Orthorhombic TaRhIrCo from first principles

This crystal was modelled from TaRuIrCo (Pmmm; itself made from TaCo3 by substitution) by replacing Ru by Rh.

The geometry is from PBE (Quantum ESPRESSO, 50 Ry cutoff) under symmetry constraints. Single-point runs followed with r2SCAN (VASP). Values from the machine-learned potential PET-OMat-S follow a separate relaxation.

Computing times, on virtual CPUs of a shared server
Method | k-points | One run
PBE (Quantum ESPRESSO) | 9×9×9 | 2 min on 4 CPUs
r2SCAN (VASP) | 9×9×9 | not given
PET-OMat-S | n/a | under 1 s on 1 CPU
One run is the wall time to compute the 4-atom cell from scratch, at fixed geometry with those k-points, plus any analysis of its bands, orbitals and charges, which differs between methods.

The density of states is a broadened average over interpolated bands, and can be 20% or more from the value at the Fermi level itself. The properties listed below are for a state with no moment on Co. The Fermi velocity is from interpolated bands, which at times puts it 10 to 20% too low.

The crystal is orthorhombic (Pmmm). Its primitive cell in extended XYZ format, in Å:
4
Lattice="-3.8524 0 0 0 0 -3.7847 0 -3.849 0" pbc="T T T"
Co -1.926 -1.925 0
Rh -1.926 0 -1.892
Ta 0 0 0
Ir 0 -1.925 -1.892

Formation energy (eV/atom): PBE gives −0.493, PET-OMat-S gives −0.504
Volume per atom (Å³): PBE gives 14.03, PET-OMat-S gives 14.05
Bulk modulus (GPa): PET-OMat-S gives 267
Density of states at E_F (states/eV per atom): PBE gives 0.62, r2SCAN gives 0.52
Mean Fermi velocity (10⁵ m/s): PBE gives 4.0, r2SCAN gives 4.4

It has no band gap in PBE, and the states at the Fermi level are mainly Co d, Rh d and Ir d.

At 0 K, PET-OMat-S finds no imaginary vibration in a supercell of 32 atoms.